Si6CSn3Ge2 (Cm)

Si6CSn3Ge2 was built from Si6CSn5 (Cm; itself made from Si by substitution) by replacing 40% of the Sn by Ge in an ordered pattern.

Method
Structure relaxed by PBE in the program VASP.

Computing times, on virtual CPUs of a shared server
Method | k-points | One run
PBE (VASP) | 9×3×9 | 3.6 min on 6 CPUs
r2SCAN (VASP) | 9×3×9 | 5.2 min on 8 CPUs
One run is the wall time to compute the 12-atom cell from scratch, at fixed geometry with those k-points, plus any analysis of its bands, orbitals and charges, which differs between methods.

The density of states is a broadened average over interpolated bands, and can be 20% or more from the value at the Fermi level itself. The formation energy's elemental references include diamond-cubic C.

Structure
{"space_group": "Cm (No. 8)", "abc_angstrom": [17.455, 3.198, 9.119], "angles": [90, 97.83, 90], "sites": [["C", "2a", 0.4053, 0, 0.8766], ["Si", "2a", 0.7533, 0, 0.6591], ["Si", "2a", 0.7872, 0, 0.0977], ["Si", "2a", 0.8468, 0, 0.8695], ["Si", "2a", 0.0895, 0, 0.8457], ["Si", "2a", 0.1545, 0, 0.6381], ["Si", "2a", 0.489, 0, 0.7699], ["Sn", "2a", 0.8216, 0, 0.4128], ["Sn", "2a", 0.0818, 0, 0.3561], ["Ge", "2a", 0.1698, 0, 0.0967], ["Ge", "2a", 0.4597, 0, 0.4923], ["Sn", "2a", 0.4416, 0, 0.1355]]}

Stability
In PBE it is unstable against its elements.

Properties
Property | PBE
Formation energy (eV/atom) | 0.299
Volume per atom (Å³) | 21.01
Density of states within 0.4 eV of E_F (states/eV per atom) | 0.34

It has no band gap in PBE. The machine-learned potential SevenNet-0 has no result, as it relaxes the crystal to another structure.